Computed properties of Mo2Mn2VCo (C2/m)

This crystal was derived from Mo2Mn3Co (R-3m) by replacing 33.3% of the Mn by V in an ordered pattern.

Structure relaxed by r2SCAN in a DFT program. Relaxed separately: the hybrid HSE06, PBEsol and the machine-learned potential PET-OMat-S.

Computing times, on virtual CPUs of a shared AMD EPYC server
Method | k-points | One run
r2SCAN | 10×10×10 | 1.9 min on 1 CPU
PBEsol | 10×10×10 | 69 s on 1 CPU
r2SCAN+rVV10 | 10×10×10 | 86 s on 2 CPUs
HSE06 | 8×8×8 | 48 s on 6 CPUs
PET-OMat-S | n/a | under 1 s on 1 CPU
One run is the wall time to compute the 6-atom cell from scratch, at fixed geometry with those k-points, plus any analysis of its bands, orbitals and charges, which differs between methods.

The properties listed below are for a state with no moment on Co or Mn. The formation energy's elemental references include antiferromagnetic fcc Mn. HSE06 tends to make a metal's bands too wide and its moments too large, so a GGA is often nearer to measurement. The density of states is a broadened average over interpolated bands, and can be 20% or more from the value at the Fermi level itself. A review of the runs doubts the formation energy from r2SCAN and r2SCAN+rVV10, as the reference from which the result counts may be unsound.

Formation energy (eV/atom): r2SCAN gives 0.111, PBEsol gives −0.107, PET-OMat-S gives −0.102
Volume per atom (Å³): r2SCAN gives 12.46, HSE06 gives 12.26, PBEsol gives 12.28, PET-OMat-S gives 12.69
Bulk modulus (GPa): r2SCAN gives 279, HSE06 gives 290, PBEsol gives 283, PET-OMat-S gives 234
Density of states within 0.4 eV of E_F (states/eV per atom): r2SCAN gives 1.13, HSE06 gives 0.63, PBEsol gives 1.23
Shear modulus (GPa): r2SCAN gives 118, HSE06 gives 104, PBEsol gives 123, PET-OMat-S gives 91
Debye temperature from elasticity (K): r2SCAN gives 517, HSE06 gives 484, PBEsol gives 525, PET-OMat-S gives 456

It has no band gap in r2SCAN, and the states at the Fermi level are mainly Mn d and Mo d. It has none in HSE06 either.

At 0 K, PBEsol finds no imaginary vibration at the zone centre. In r2SCAN it is unstable against its elements.

The crystal is monoclinic (C2/m). Its primitive cell in POSCAR format:
Mo2Mn2VCo
1.0
2.3408 1.3906 4.0115
-2.3408 1.3906 4.0115
0 -2.6106 3.9535
V Mn Co Mo
1 2 1 2
Direct
0 0 0.5
0.5 0 0
0 0.5 0
0 0 0
0.3754 0.3754 0.3781
0.6246 0.6246 0.6219